Relaxed structures: Al6MoO12

In Al6MoO12, every Al atom was replaced by Y, In or La. Each began in the structure of Al6MoO12, and the atoms and the lattice relaxed within its symmetry.

Al6MoO12 (R-3), relaxed in r2SCAN+D3(BJ):
{"group": "R-3", "cell": {"a": 8.567, "c": 8.026}, "sites": [["Al", "18f", 0.0176, 0.7789, 0.6352], ["Mo", "3a", 0, 0, 0], ["O", "18f", 0.0009, 0.8151, 0.8705], ["O", "18f", 0.0102, 0.8038, 0.3858]]}

Y6MoO12 (R-3), relaxed in r2SCAN+D3(BJ):
{"group": "R-3", "cell": {"a": 9.724, "c": 9.3}, "sites": [["Mo", "3a", 0, 0, 0], ["O", "18f", 0.0322, 0.8088, 0.4003], ["O", "18f", 0.0388, 0.8555, 0.8879], ["Y", "18f", 0.0426, 0.7873, 0.6439]]}

In6MoO12 (R-3), relaxed in HSE06:
{"group": "R-3", "cell": {"a": 9.493, "c": 8.933}, "sites": [["In", "18f", 0.0329, 0.784, 0.6444], ["Mo", "3a", 0, 0, 0], ["O", "18f", 0.0148, 0.8402, 0.8817], ["O", "18f", 0.0189, 0.8001, 0.3946]]}

In6MoO12 (R-3), relaxed in r2SCAN:
{"group": "R-3", "cell": {"a": 9.508, "c": 8.951}, "sites": [["In", "18f", 0.0336, 0.7839, 0.6445], ["Mo", "3a", 0, 0, 0], ["O", "18f", 0.0172, 0.8403, 0.8814], ["O", "18f", 0.0195, 0.8009, 0.3946]]}

In6MoO12 (R-3), relaxed in r2SCAN+D3(BJ):
{"group": "R-3", "cell": {"a": 9.481, "c": 8.93}, "sites": [["In", "18f", 0.034, 0.7839, 0.6445], ["Mo", "3a", 0, 0, 0], ["O", "18f", 0.0185, 0.8408, 0.8814], ["O", "18f", 0.0198, 0.8012, 0.3946]]}

La6MoO12 (R-3), relaxed in r2SCAN+D3(BJ):
{"group": "R-3", "cell": {"a": 10.265, "c": 9.909}, "sites": [["La", "18f", 0.0483, 0.7916, 0.6487], ["Mo", "3a", 0, 0, 0], ["O", "18f", 0.0377, 0.8101, 0.4045], ["O", "18f", 0.0408, 0.865, 0.8938]]}
